Relaxed structures: Ba3ScTi2O9

In Ba3ScTi2O9, one Ti atom in 4 was replaced by Zr, Sn or Bi. All runs used one cell of 30 atoms, in which the atoms and the lattice relaxed.

Zr substituting for Ti in Ba3ScTi2O9 (P-3m1), 1 in 4, spin-polarized, relaxed in r2SCAN:
30
Lattice="5.7883 0 0 -2.8941 5.0128 0 0 0 14.1973" pbc="T T T"
Ti 2.894 1.671 1.226
O 1.508 0.871 2.248
O 4.28 0.871 2.248
O 2.894 3.271 2.248
Ba 0 3.342 2.312
Sc 0 0 3.517
O 0 1.672 4.719
Ba 2.894 1.671 4.724
O -1.446 4.177 4.719
O 1.446 4.177 4.719
Zr 0 3.342 5.928
Ba 0 0 7.141
O 2.894 0.055 7.169
O 1.495 2.479 7.169
O 4.293 2.479 7.169
Ti 2.894 1.671 8.35
O 1.495 0.863 9.454
O 4.293 0.863 9.454
Ba 0 3.342 9.498
O 2.894 3.286 9.454
Sc 0 0 10.66
O 0 1.735 11.901
Ba 2.894 1.671 11.86
O -1.391 4.145 11.901
O 1.391 4.145 11.901
Ti 0 3.342 12.969
Ba 0 0 14.182
O -1.44 2.511 14.171
O 1.44 2.511 14.171
O 0 5.004 14.171

Zr substituting for Ti in Ba3ScTi2O9 (P-3m1), 1 in 4, spin-polarized, relaxed in PBEsol (doubtful):
30
Lattice="5.7482 0 0 -2.8741 4.9781 0 0 0 14.0935" pbc="T T T"
Ti 2.874 1.659 1.184
O 1.494 0.863 2.232
O 4.254 0.863 2.232
O 2.874 3.253 2.232
Ba 0 3.319 2.289
Sc 0 0 3.476
O 0 1.658 4.681
Ba 2.874 1.659 4.676
O -1.438 4.149 4.681
O 1.438 4.149 4.681
Zr 0 3.319 5.891
Ba 0 0 7.092
O 2.874 0.055 7.115
O 1.484 2.462 7.115
O 4.264 2.462 7.115
Ti 2.874 1.659 8.295
O 1.482 0.856 9.387
O 4.266 0.856 9.387
Ba 0 3.319 9.445
O 2.874 3.267 9.387
Sc 0 0 10.591
O 0 1.72 11.813
Ba 2.874 1.659 11.781
O -1.384 4.118 11.813
O 1.384 4.118 11.813
Ti 0 3.319 12.907
Ba 0 0 14.075
O -1.432 2.492 14.069
O 1.432 2.492 14.069
O 0 4.972 14.069

Sn substituting for Ti in Ba3ScTi2O9 (P-3m1), 1 in 4, spin-polarized, relaxed in r2SCAN:
30
Lattice="5.7718 0 0 -2.8859 4.9985 0 0 0 14.1583" pbc="T T T"
Ti 2.886 1.666 1.238
O 1.499 0.866 2.252
O 4.272 0.866 2.252
Ba 0 3.332 2.33
O 2.886 3.267 2.252
Sc 0 0 3.536
O 0 1.677 4.718
Ba 2.886 1.666 4.741
O -1.433 4.16 4.718
O 1.433 4.16 4.718
Sn 0 3.332 5.923
Ba 0 0 7.099
O 2.886 0.034 7.125
O 1.473 2.482 7.125
O 4.299 2.482 7.125
Ti 2.886 1.666 8.332
O 1.497 0.864 9.413
O 4.275 0.864 9.413
Ba 0 3.332 9.448
O 2.886 3.27 9.413
Sc 0 0 10.621
Ba 2.886 1.666 11.825
O 0 1.728 11.862
O -1.389 4.135 11.862
O 1.389 4.135 11.862
Ti 0 3.332 12.934
Ba 0 0 14.15
O -1.435 2.504 14.134
O 1.435 2.504 14.134
O 0 4.99 14.134

Sn substituting for Ti in Ba3ScTi2O9 (P-3m1), 1 in 4, spin-polarized, relaxed in PBEsol (doubtful):
30
Lattice="5.7353 0 0 -2.8676 4.9669 0 0 0 14.062" pbc="T T T"
Ti 2.868 1.656 1.198
O 1.486 0.858 2.234
O 4.249 0.858 2.234
O 2.868 3.25 2.234
Ba 0 3.311 2.303
Sc 0 0 3.494
O 0 1.66 4.679
Ba 2.868 1.656 4.694
O -1.43 4.137 4.679
O 1.43 4.137 4.679
Sn 0 3.311 5.884
Ba 0 0 7.054
O 2.868 0.04 7.084
O 1.469 2.463 7.084
O 4.267 2.463 7.084
Ti 2.868 1.656 8.273
O 1.484 0.857 9.355
O 4.251 0.857 9.355
Ba 0 3.311 9.402
O 2.868 3.253 9.355
Sc 0 0 10.557
O 0 1.715 11.782
Ba 2.868 1.656 11.751
O -1.383 4.11 11.782
O 1.383 4.11 11.782
Ti 0 3.311 12.877
Ba 0 0 14.05
O -1.429 2.486 14.039
O 1.429 2.486 14.039
O 0 4.961 14.039

Bi substituting for Ti in Ba3ScTi2O9 (P-3m1), 1 in 4, spin-polarized, relaxed in r2SCAN:
30
Lattice="5.7881 0 0 -2.8941 5.0127 0 0 0 14.2115" pbc="T T T"
Ti 2.894 1.671 1.23
O 1.504 0.868 2.256
O 4.284 0.868 2.256
Ba 0 3.342 2.284
O 2.894 3.276 2.256
Sc 0 0 3.48
O 0 1.667 4.711
Ba 2.894 1.671 4.732
O -1.45 4.179 4.711
O 1.45 4.179 4.711
Bi 0 3.342 5.945
O 2.894 0.045 7.147
O 1.486 2.484 7.147
O 4.302 2.484 7.147
Ba 0 0 7.163
Ti 2.894 1.671 8.462
O 1.503 0.868 9.454
O 4.286 0.868 9.454
Ba 0 3.342 9.528
O 2.894 3.278 9.454
Sc 0 0 10.7
O 0 1.734 11.907
Ba 2.894 1.671 11.912
O -1.393 4.146 11.907
O 1.393 4.146 11.907
Ti 0 3.342 12.988
Ba 0 0 14.192
O -1.44 2.511 14.186
O 1.44 2.511 14.186
O 0 5.004 14.186

Bi substituting for Ti in Ba3ScTi2O9 (P-3m1), 1 in 4, spin-polarized, relaxed in PBEsol:
30
Lattice="5.7528 0 0 -2.8764 4.9821 0 0 0 14.1241" pbc="T T T"
Ti 2.876 1.661 1.191
O 1.492 0.861 2.24
O 4.261 0.861 2.24
O 2.876 3.26 2.24
Ba 0 3.321 2.259
Sc 0 0 3.442
O 0 1.65 4.676
Ba 2.876 1.661 4.681
O -1.448 4.157 4.676
O 1.448 4.157 4.676
Bi 0 3.321 5.908
Ba 0 0 7.125
O 2.876 0.054 7.111
O 1.485 2.464 7.111
O 4.267 2.464 7.111
Ti 2.876 1.661 8.409
O 1.489 0.86 9.401
O 4.264 0.86 9.401
O 2.876 3.263 9.401
Ba 0 3.321 9.49
Sc 0 0 10.642
O 0 1.721 11.833
Ba 2.876 1.661 11.845
O -1.386 4.121 11.833
O 1.386 4.121 11.833
Ti 0 3.321 12.936
Ba 0 0 14.102
O -1.433 2.494 14.099
O 1.433 2.494 14.099
O 0 4.976 14.099
